Relaxed structures: TiMoS3Se

One point defect at a time was put into TiMoS3Se: Se vacancy; Se-on-Mo antisite; H interstitial. The perfect cell has 24 atoms. Its lattice was held, and the atoms relaxed.

TiMoS3Se (P3m1), relaxed in r2SCAN+D3(BJ) (VASP):
{"group": "P3m1", "cell": {"a": 3.276, "c": 12.371}, "sites": [["Mo", "1a", 0, 0, 0.7464], ["S", "1a", 0, 0, 0.3778], ["S", "1c", "2/3", "1/3", 0.6236], ["S", "1c", "2/3", "1/3", 0.8693], ["Se", "1a", 0, 0, 0.1228], ["Ti", "1c", "2/3", "1/3", 0.2601]]}

TiMoS3Se (P3m1), relaxed in LDA (CP2K):
{"group": "P3m1", "cell": {"a": 3.22, "c": 12.034}, "sites": [["Mo", "1a", 0, 0, 0.2541], ["S", "1a", 0, 0, 0.6185], ["S", "1c", "2/3", "1/3", 0.1273], ["S", "1c", "2/3", "1/3", 0.3809], ["Se", "1a", 0, 0, 0.8805], ["Ti", "1c", "2/3", "1/3", 0.7387]]}

A neutral Se vacancy in TiMoS3Se (P3m1), 24-atom cell, relaxed in r2SCAN+D3(BJ) (VASP):
{"group": "P3m1", "cell": {"a": 6.552, "c": 12.371}, "sites": [["Mo", "1a", 0, 0, 0.2516], ["Mo", "3d", 0.5, 0.0001, 0.2514], ["S", "1a", 0, 0, 0.6754], ["S", "1b", "1/3", "2/3", 0.1284], ["S", "1b", "1/3", "2/3", 0.3739], ["S", "3d", 0.0079, 0.5039, 0.6145], ["S", "3d", 0.3328, 0.1664, 0.1285], ["S", "3d", 0.3331, 0.1665, 0.3744], ["Se", "3d", 0.5001, 0.0002, 0.8786], ["Ti", "1b", "1/3", "2/3", 0.7425], ["Ti", "3d", 0.3795, 0.1897, 0.7347]]}

A neutral Se vacancy in TiMoS3Se (P3m1), 24-atom cell, relaxed in PBE+D3(BJ) (VASP):
{"group": "P3m1", "cell": {"a": 6.495, "c": 12.103}, "sites": [["Mo", "1b", "1/3", "2/3", 0.2524], ["Mo", "3d", 0.3332, 0.1666, 0.252], ["S", "1b", "1/3", "2/3", 0.6639], ["S", "1c", "2/3", "1/3", 0.1254], ["S", "1c", "2/3", "1/3", 0.3782], ["S", "3d", 0.1668, 0.3335, 0.3788], ["S", "3d", 0.167, 0.334, 0.1255], ["S", "3d", 0.3415, 0.1707, 0.6114], ["Se", "3d", 0.3315, 0.1658, 0.8831], ["Ti", "1c", "2/3", "1/3", 0.743], ["Ti", "3d", 0.1456, 0.2912, 0.7342]]}

A neutral Se-on-Mo antisite in TiMoS3Se (P3m1), 24-atom cell, relaxed in r2SCAN+D3(BJ) (VASP):
24
Lattice="6.5523 0 0 -3.2761 5.6744 0 0 0 12.371" pbc="T T T"
S 1.744 0.93 1.571
S 4.779 0.93 1.571
S 3.262 3.674 1.636
S -0.014 3.762 1.643
Se -0.014 0.637 3.145
Mo -0.014 5.654 3.146
Mo 1.691 2.786 3.15
Mo 4.833 2.786 3.15
S 1.744 0.925 4.72
S 4.78 0.925 4.72
S 3.262 3.654 4.682
S -0.014 3.764 4.654
S 1.622 2.835 7.717
S 4.902 2.835 7.717
S -0.014 5.67 7.717
S 3.262 5.669 7.712
Ti 1.621 0.944 9.168
Ti 4.902 0.944 9.168
Ti -0.014 3.777 9.179
Ti 3.262 3.779 9.173
Se 1.624 2.832 10.873
Se 4.9 2.832 10.873
Se -0.014 5.673 10.868
Se 3.262 5.669 10.868

A neutral Se-on-Mo antisite in TiMoS3Se (P3m1), 24-atom cell, relaxed in PBE+D3(BJ) (VASP):
24
Lattice="6.4949 0 0 -3.2475 5.6248 0 0 0 12.1028" pbc="T T T"
S 1.729 0.92 1.486
S 4.737 0.92 1.486
S -0.014 3.718 1.557
S 3.233 3.66 1.562
Se -0.014 0.594 3.081
Mo 1.667 2.762 3.079
Mo 4.799 2.762 3.079
Mo -0.014 5.591 3.074
S 3.233 3.638 4.618
S -0.014 3.722 4.598
S 1.734 0.919 4.668
S 4.733 0.919 4.668
S 1.607 2.813 7.504
S 4.859 2.813 7.504
S -0.014 5.622 7.505
S 3.233 5.621 7.498
Ti 1.606 0.94 8.962
Ti 4.86 0.94 8.962
Ti -0.014 3.746 8.976
Ti 3.233 3.749 8.965
Se 3.233 0.001 10.688
Se 1.611 2.81 10.694
Se 4.856 2.81 10.694
Se 3.233 5.622 10.686

A neutral H interstitial in TiMoS3Se (P3m1), 24-atom cell, relaxed in r2SCAN+D3(BJ) (VASP):
{"group": "P3m1", "cell": {"a": 6.552, "c": 12.371}, "sites": [["H", "1a", 0, 0, 0.7558], ["Mo", "1b", "1/3", "2/3", 0.2637], ["Mo", "3d", 0.3332, 0.1666, 0.2636], ["S", "1b", "1/3", "2/3", 0.6355], ["S", "1c", "2/3", "1/3", 0.1411], ["S", "1c", "2/3", "1/3", 0.3863], ["S", "3d", 0.1667, 0.3334, 0.3865], ["S", "3d", 0.1668, 0.3336, 0.141], ["S", "3d", 0.3431, 0.1715, 0.6297], ["Se", "1b", "1/3", "2/3", 0.8854], ["Se", "3d", 0.3377, 0.1689, 0.892], ["Ti", "1c", "2/3", "1/3", 0.7497], ["Ti", "3d", 0.1593, 0.3186, 0.7495]]}

A neutral H interstitial in TiMoS3Se (P3m1), 24-atom cell, relaxed in PBE+D3(BJ) (VASP):
{"group": "P3m1", "cell": {"a": 6.495, "c": 12.103}, "sites": [["H", "1a", 0, 0, 0.757], ["Mo", "1b", "1/3", "2/3", 0.2639], ["Mo", "3d", 0.3332, 0.1666, 0.2637], ["S", "1b", "1/3", "2/3", 0.6314], ["S", "1c", "2/3", "1/3", 0.1375], ["S", "1c", "2/3", "1/3", 0.3901], ["S", "3d", 0.1667, 0.3334, 0.3903], ["S", "3d", 0.1668, 0.3336, 0.1373], ["S", "3d", 0.3421, 0.171, 0.6257], ["Se", "1b", "1/3", "2/3", 0.8896], ["Se", "3d", 0.3369, 0.1685, 0.8962], ["Ti", "1c", "2/3", "1/3", 0.7484], ["Ti", "3d", 0.1601, 0.3202, 0.7489]]}

A neutral H interstitial in TiMoS3Se (P3m1), 24-atom cell, relaxed in LDA (CP2K):
{"group": "P3m1", "cell": {"a": 6.44, "c": 12.034}, "sites": [["H", "1a", 0, 0, 0.7566], ["Mo", "1b", "1/3", "2/3", 0.2644], ["Mo", "3d", 0.3332, 0.1666, 0.2643], ["S", "1b", "1/3", "2/3", 0.6319], ["S", "1c", "2/3", "1/3", 0.1378], ["S", "1c", "2/3", "1/3", 0.391], ["S", "3d", 0.1667, 0.3334, 0.3912], ["S", "3d", 0.1668, 0.3336, 0.1377], ["S", "3d", 0.3415, 0.1707, 0.6257], ["Se", "1b", "1/3", "2/3", 0.8883], ["Se", "3d", 0.3373, 0.1686, 0.8949], ["Ti", "1c", "2/3", "1/3", 0.7472], ["Ti", "3d", 0.1601, 0.3201, 0.7486]]}
